RhSnPb (Pba2)

RhSnPb was derived from RhSn2 (Cmce) by making a 2 + 2 superlattice of Sn and Pb (100) planes.

We optimised the atoms and lattice with plane-wave r2SCAN in VASP, keeping the symmetry. We then ran optPBE-vdW (VASP) on the result. For comparison we relaxed it with PBEsol (Quantum ESPRESSO) and the machine-learned potential MACE-MPA-0.

Computing times, on virtual CPUs of a shared AMD EPYC server
Method | k-points | One run
r2SCAN (VASP) | 5×5×3 | not given
PBEsol (Quantum ESPRESSO) | 5×5×3 | 26 min on 16 CPUs
optPBE-vdW (VASP) | 5×5×3 | not given
MACE-MPA-0 | n/a | under 1 s on 1 CPU
One run is the wall time to compute the 24-atom cell from scratch, at fixed geometry with those k-points, plus any analysis of its bands, orbitals and charges, which differs between methods.

optPBE-vdW is a nonlocal van der Waals functional whose exchange was fitted to molecular dimers. The density of states is a broadened average over interpolated bands, and can be 20% or more from the value at the Fermi level itself.

Orthorhombic, Pba2 (No. 32), with a = 6.453 Å, b = 6.461 Å, c = 12.604 Å
Rh 2a (0, 0, 0.8967), 2b (0, 1/2, 0.3688), 2b (0, 1/2, 0.6123), 2a (0, 0, 0.1217)
Pb 4c (0.247, 0.233, 0.7541), 4c (0.332, 0.332, 0.4961)
Sn 4c (0.249, 0.246, 0.2457), 4c (0.163, 0.337, 0.0043)

Method | Formation energy (eV/atom) | Volume per atom (Å³) | Bulk modulus (GPa) | Density of states within 0.4 eV of E_F (states/eV per atom)
r2SCAN | −0.249 | 21.89 | n/a | 0.41
PBEsol | −0.262 | 21.37 | n/a | 0.43
MACE-MPA-0 | −0.230 | 22.25 | 80 | n/a
optPBE-vdW | n/a | n/a | n/a | 0.45

It has no band gap in r2SCAN.

At 0 K, MACE-MPA-0 finds no imaginary vibration at the zone centre.